ZrTa2MoS8 (Pmm2)

The starting structure is that of MoS2 (P6_3/mmc), with 1/2 of the Mo replaced by Ta and 1/4 of the Mo replaced by Zr in one ordered arrangement.

We optimised the atoms and lattice with plane-wave r2SCAN+D3(BJ) in our DFT code, keeping the symmetry. For comparison we relaxed it with the hybrid HSE06+D3(BJ) (our DFT code) and rVV10 (our DFT code).

Computing times, on virtual CPUs of a shared AMD EPYC server
Method | k-points | One run
r2SCAN+D3(BJ) (our DFT code) | 10×3×6 | 2.8 min on 2 CPUs
rVV10 (our DFT code) | 10×3×6 | 2.7 min on 1 CPU
r2SCAN+rVV10 (our DFT code) | 10×3×6 | 99 s on 2 CPUs
SCAN+rVV10 (VASP) | 10×3×6 | not given
HSE06+D3(BJ) (our DFT code) | 10×3×6 | 2.2 min on 12 CPUs
PBEsol+DMFT (w2dynamics) | 10×6×4 | not given
One run is the wall time to compute the 12-atom cell from scratch, at fixed geometry with those k-points, plus any analysis of its bands, orbitals and charges, which differs between methods. DMFT's k-points and times are for primitive cells, which can have fewer atoms, and one run covers its bands and all the iterations of its loop.

The formation energy's elemental references include the S8 molecule. HSE06+D3(BJ) (our DFT code): In tests on layered crystals, this functional made a layer's own lattice about 1% too small, and put the layers about 3% too close. HSE06+D3(BJ) tends to make a metal's bands too wide and its moments too large, so a GGA is often nearer to measurement. The spins were started parallel, and another order may lie lower. A review of the runs doubts the spin moment per atom from SCAN+rVV10 (VASP), as a missing or small moment may come from starting with too little spin, or none.

The crystal is orthorhombic (Pmm2). Its primitive cell in POSCAR format:
ZrTa2MoS8
1.0
3.3364 0 0
0 12.2802 0
0 0 5.8199
S Zr Mo Ta
8 1 1 2
Direct
0.5 0.3758 0.8363
0 0.1261 0.6755
0.5 0.6242 0.8363
0 0.8739 0.6755
0 0.378 0.3298
0.5 0.1323 0.1571
0 0.622 0.3298
0.5 0.8677 0.1571
0 0 0.3244
0.5 0.5 0.1644
0.5 0 0.844
0 0.5 0.6698

Property | Method and value
Formation energy (eV/atom) | r2SCAN+D3(BJ) gives −1.279, HSE06+D3(BJ) gives −1.274, rVV10 gives −1.153
Spin moment per atom (μB) | r2SCAN+D3(BJ) gives 0.08, HSE06+D3(BJ) gives 0.06, rVV10 gives 0.08
Volume per atom (Å³) | r2SCAN+D3(BJ) gives 19.87, HSE06+D3(BJ) gives 18.65, rVV10 gives 20.43
Bulk modulus (GPa) | r2SCAN+D3(BJ) gives 52, rVV10 gives 51

It has no band gap in r2SCAN+D3(BJ), and the states at the Fermi level are mainly Ta d, Mo d and S p. It has none in HSE06+D3(BJ) either. In VASP, rVV10 converged to another spin state. Dynamical mean-field theory (PBEsol+DMFT in w2dynamics; U = 3.2 eV and J = 0.53 eV on Mo d; a static U of 3 eV on S p) describes the paramagnet at 600 K. Such results depend on U and J, and some true Mott insulators stay metals. The paramagnet is a Fermi liquid. It has a mass enhancement of 1.0 and no large unscreened d moment.

At 0 K, rVV10 finds no imaginary vibration at the zone centre.